CuCo2InO4 (C2/m)

The starting structure is that of PtCoO2 (R-3m), with Pt replaced by equal parts of Cu and In in one ordered arrangement.

VASP relaxed the cell in PBEsol, with PBE PAW potentials (O, Co, Cu, In_d), a 520 eV cutoff, Gaussian smearing of 0.1 eV. A copy was also relaxed with the machine-learned potential PET-OMat-S.

Computing times, on virtual CPUs of a shared server
Method | k-points | One run
PBEsol (VASP) | 14×8×14 | 3.3 min on 6 CPUs
PET-OMat-S | n/a | under 1 s on 1 CPU
One run is the wall time to compute the 8-atom cell from scratch, at fixed geometry with those k-points, plus any analysis of its bands, orbitals and charges, which differs between methods.

The density of states is a broadened average over interpolated bands, and can be 20% or more from the value at the Fermi level itself. The properties listed below are for a state with no moment on Co.

{"space_group": "C2/m (No. 12)", "abc_angstrom": [12.361, 2.843, 4.878], "angles": [90, 96.98, 90], "sites": [["O", "4i", 0.6665, 0, 0.0534], ["O", "4i", 0.1773, 0, 0.5681], ["Co", "4i", 0.2473, 0, 0.2463], ["Cu", "2b", 0, 0.5, 0], ["In", "2c", 0, 0, 0.5]]}

At 0 K, PET-OMat-S finds no imaginary vibration in a supercell of 32 atoms.

Method | Formation energy (eV/atom) | Volume per atom (Å³) | Bulk modulus (GPa) | Density of states at E_F (states/eV per atom)
PBEsol | −0.942 | 10.63 | n/a | 0.42
PET-OMat-S | n/a | 11.02 | 148 | n/a

It has no band gap in PBEsol.